Relaxed structures: Pd3Co

In Pd3Co, every Co atom was replaced by Fe, Ir or Pt. Each began in the structure of Pd3Co, and the atoms and the lattice relaxed within its symmetry.

Pd3Ir (P63/mmc), relaxed in PBEsol (GPAW):
{"group": "P6_3/mmc", "cell": {"a": 5.452, "c": 4.494}, "sites": [["Ir", "2c", "1/3", "2/3", 0.25], ["Pd", "6h", 0.1683, 0.3366, 0.75]]}

Pd3Pt (P63/mmc), relaxed in r2SCAN (VASP):
{"group": "P6_3/mmc", "cell": {"a": 5.485, "c": 4.64}, "sites": [["Pd", "6h", 0.1671, 0.3342, 0.75], ["Pt", "2c", "1/3", "2/3", 0.25]]}

Pd3Pt (P63/mmc), relaxed in PBEsol (GPAW):
{"group": "P6_3/mmc", "cell": {"a": 5.45, "c": 4.586}, "sites": [["Pd", "6h", 0.167, 0.3341, 0.75], ["Pt", "2c", "1/3", "2/3", 0.25]]}

Pd3Ir (P63/mmc), held on the lattice of Pd3Co, relaxed in r2SCAN (VASP):
{"group": "P6_3/mmc", "cell": {"a": 5.423, "c": 4.465}, "sites": [["Ir", "2c", "1/3", "2/3", 0.25], ["Pd", "6h", 0.168, 0.3361, 0.75]]}

Pd3Ir (P63/mmc), held on the lattice of Pd3Co, relaxed in PBEsol (GPAW):
{"group": "P6_3/mmc", "cell": {"a": 5.391, "c": 4.389}, "sites": [["Ir", "2c", "1/3", "2/3", 0.25], ["Pd", "6h", 0.168, 0.336, 0.75]]}
